Relaxed structures: Pd7Ag

In Pd7Ag, every Pd atom was replaced by Cu or Rh. Each began in the structure of Pd7Ag, and the atoms and the lattice relaxed within its symmetry.

Pd7Ag (Fm-3m), relaxed in r2SCAN (our DFT code):
{"group": "Fm-3m", "cell": {"a": 7.862}, "sites": [["Ag", "4b", 0, 0, 0.5], ["Pd", "4a", 0, 0, 0], ["Pd", "24d", 0, 0.25, 0.25]]}

Pd7Ag (Fm-3m), relaxed in PBEsol (VASP):
{"group": "Fm-3m", "cell": {"a": 7.79}, "sites": [["Ag", "4b", 0, 0, 0.5], ["Pd", "4a", 0, 0, 0], ["Pd", "24d", 0, 0.25, 0.25]]}

Pd7Ag (Fm-3m), relaxed in LDA+SOC (our DFT code):
{"group": "Fm-3m", "cell": {"a": 7.717}, "sites": [["Ag", "4b", 0, 0, 0.5], ["Pd", "4a", 0, 0, 0], ["Pd", "24d", 0, 0.25, 0.25]]}

Pd7Ag (Fm-3m), relaxed in BEEF-vdW (VASP):
{"group": "Fm-3m", "cell": {"a": 8.012}, "sites": [["Ag", "4b", 0, 0, 0.5], ["Pd", "4a", 0, 0, 0], ["Pd", "24d", 0, 0.25, 0.25]]}

Pd7Ag (Fm-3m), relaxed in HSE06 (our DFT code):
{"group": "Fm-3m", "cell": {"a": 7.87}, "sites": [["Ag", "4b", 0, 0, 0.5], ["Pd", "4a", 0, 0, 0], ["Pd", "24d", 0, 0.25, 0.25]]}

Pd7Ag (Fm-3m), relaxed in LDA (SIESTA):
{"group": "Fm-3m", "cell": {"a": 7.705}, "sites": [["Ag", "4b", 0, 0, 0.5], ["Pd", "4a", 0, 0, 0], ["Pd", "24d", 0, 0.25, 0.25]]}

Cu7Ag (Fm-3m), relaxed in LDA+SOC (our DFT code):
{"group": "Fm-3m", "cell": {"a": 7.188}, "sites": [["Ag", "4b", 0, 0, 0.5], ["Cu", "4a", 0, 0, 0], ["Cu", "24d", 0, 0.25, 0.25]]}

Cu7Ag (Fm-3m), relaxed in BEEF-vdW (VASP):
{"group": "Fm-3m", "cell": {"a": 7.495}, "sites": [["Ag", "4b", 0, 0, 0.5], ["Cu", "4a", 0, 0, 0], ["Cu", "24d", 0, 0.25, 0.25]]}

Cu7Ag (Fm-3m), relaxed in HSE06 (our DFT code):
{"group": "Fm-3m", "cell": {"a": 7.419}, "sites": [["Ag", "4b", 0, 0, 0.5], ["Cu", "4a", 0, 0, 0], ["Cu", "24d", 0, 0.25, 0.25]]}

Rh7Ag (Fm-3m), relaxed in LDA+SOC (our DFT code):
{"group": "Fm-3m", "cell": {"a": 7.568}, "sites": [["Ag", "4b", 0, 0, 0.5], ["Rh", "4a", 0, 0, 0], ["Rh", "24d", 0, 0.25, 0.25]]}

Rh7Ag (Fm-3m), relaxed in LDA (SIESTA):
{"group": "Fm-3m", "cell": {"a": 7.578}, "sites": [["Ag", "4b", 0, 0, 0.5], ["Rh", "4a", 0, 0, 0], ["Rh", "24d", 0, 0.25, 0.25]]}

Cu7Ag (Fm-3m), held on the lattice of Pd7Ag, relaxed in r2SCAN (our DFT code):
{"group": "Fm-3m", "cell": {"a": 7.862}, "sites": [["Ag", "4b", 0, 0, 0.5], ["Cu", "4a", 0, 0, 0], ["Cu", "24d", 0, 0.25, 0.25]]}

Cu7Ag (Fm-3m), held on the lattice of Pd7Ag, relaxed in PBEsol (VASP):
{"group": "Fm-3m", "cell": {"a": 7.79}, "sites": [["Ag", "4b", 0, 0, 0.5], ["Cu", "4a", 0, 0, 0], ["Cu", "24d", 0, 0.25, 0.25]]}

Cu7Ag (Fm-3m), held on the lattice of Pd7Ag, relaxed in LDA+SOC (our DFT code):
{"group": "Fm-3m", "cell": {"a": 7.717}, "sites": [["Ag", "4b", 0, 0, 0.5], ["Cu", "4a", 0, 0, 0], ["Cu", "24d", 0, 0.25, 0.25]]}

Cu7Ag (Fm-3m), held on the lattice of Pd7Ag, relaxed in BEEF-vdW (VASP):
{"group": "Fm-3m", "cell": {"a": 8.012}, "sites": [["Ag", "4b", 0, 0, 0.5], ["Cu", "4a", 0, 0, 0], ["Cu", "24d", 0, 0.25, 0.25]]}

Cu7Ag (Fm-3m), held on the lattice of Pd7Ag, relaxed in HSE06 (our DFT code):
{"group": "Fm-3m", "cell": {"a": 7.87}, "sites": [["Ag", "4b", 0, 0, 0.5], ["Cu", "4a", 0, 0, 0], ["Cu", "24d", 0, 0.25, 0.25]]}

Cu7Ag (Fm-3m), held on the lattice of Pd7Ag, relaxed in LDA (SIESTA):
{"group": "Fm-3m", "cell": {"a": 7.706}, "sites": [["Ag", "4b", 0, 0, 0.5], ["Cu", "4a", 0, 0, 0], ["Cu", "24d", 0, 0.25, 0.25]]}
